Relaxed structures: BN

Biaxial strain was applied to BN in the (0001) plane. Positive strain is tensile. The atoms and the rest of the lattice relaxed, so that the only stress is the imposed one.

BN (P-6m2), -1% biaxial strain in the (0001) plane, relaxed in rev-vdW-DF2 (Quantum ESPRESSO):
{"group": "P-6m2", "cell": {"a": 2.487, "c": 6.515}, "sites": [["B", "1a", 0, 0, 0], ["B", "1d", "1/3", "2/3", 0.5], ["N", "1c", "1/3", "2/3", 0], ["N", "1f", "2/3", "1/3", 0.5]]}

BN (P-6m2), -1% biaxial strain in the (0001) plane, relaxed in r2SCAN+rVV10 (VASP):
{"group": "P-6m2", "cell": {"a": 2.477, "c": 6.444}, "sites": [["B", "1a", 0, 0, 0], ["B", "1d", "1/3", "2/3", 0.5], ["N", "1c", "1/3", "2/3", 0], ["N", "1f", "2/3", "1/3", 0.5]]}

BN (P-6m2), +1% biaxial strain in the (0001) plane, relaxed in rev-vdW-DF2 (Quantum ESPRESSO):
{"group": "P-6m2", "cell": {"a": 2.537, "c": 6.52}, "sites": [["B", "1a", 0, 0, 0], ["B", "1d", "1/3", "2/3", 0.5], ["N", "1c", "1/3", "2/3", 0], ["N", "1f", "2/3", "1/3", 0.5]]}

BN (P-6m2), +2% biaxial strain in the (0001) plane, relaxed in rev-vdW-DF2 (Quantum ESPRESSO):
{"group": "P-6m2", "cell": {"a": 2.563, "c": 6.52}, "sites": [["B", "1a", 0, 0, 0], ["B", "1d", "1/3", "2/3", 0.5], ["N", "1c", "1/3", "2/3", 0], ["N", "1f", "2/3", "1/3", 0.5]]}

BN (P-6m2), +2% biaxial strain in the (0001) plane, relaxed in LDA (GPAW):
{"group": "P-6m2", "cell": {"a": 2.539, "c": 6.407}, "sites": [["B", "1a", 0, 0, 0], ["B", "1d", "1/3", "2/3", 0.5], ["N", "1c", "1/3", "2/3", 0], ["N", "1f", "2/3", "1/3", 0.5]]}

BN (P-6m2), +2% biaxial strain in the (0001) plane, other dimensions held, relaxed in rev-vdW-DF2 (Quantum ESPRESSO):
{"group": "P-6m2", "cell": {"a": 2.563, "c": 6.517}, "sites": [["B", "1a", 0, 0, 0], ["B", "1d", "1/3", "2/3", 0.5], ["N", "1c", "1/3", "2/3", 0], ["N", "1f", "2/3", "1/3", 0.5]]}

BN (P-6m2), +2% biaxial strain in the (0001) plane, other dimensions held, relaxed in r2SCAN+rVV10 (VASP):
{"group": "P-6m2", "cell": {"a": 2.552, "c": 6.45}, "sites": [["B", "1a", 0, 0, 0], ["B", "1d", "1/3", "2/3", 0.5], ["N", "1c", "1/3", "2/3", 0], ["N", "1f", "2/3", "1/3", 0.5]]}

BN (P-6m2), +2% biaxial strain in the (0001) plane, other dimensions held, relaxed in LDA (CP2K):
{"group": "P-6m2", "cell": {"a": 2.54, "c": 6.493}, "sites": [["B", "1a", 0, 0, 0], ["B", "1d", "1/3", "2/3", 0.5], ["N", "1c", "1/3", "2/3", 0], ["N", "1f", "2/3", "1/3", 0.5]]}
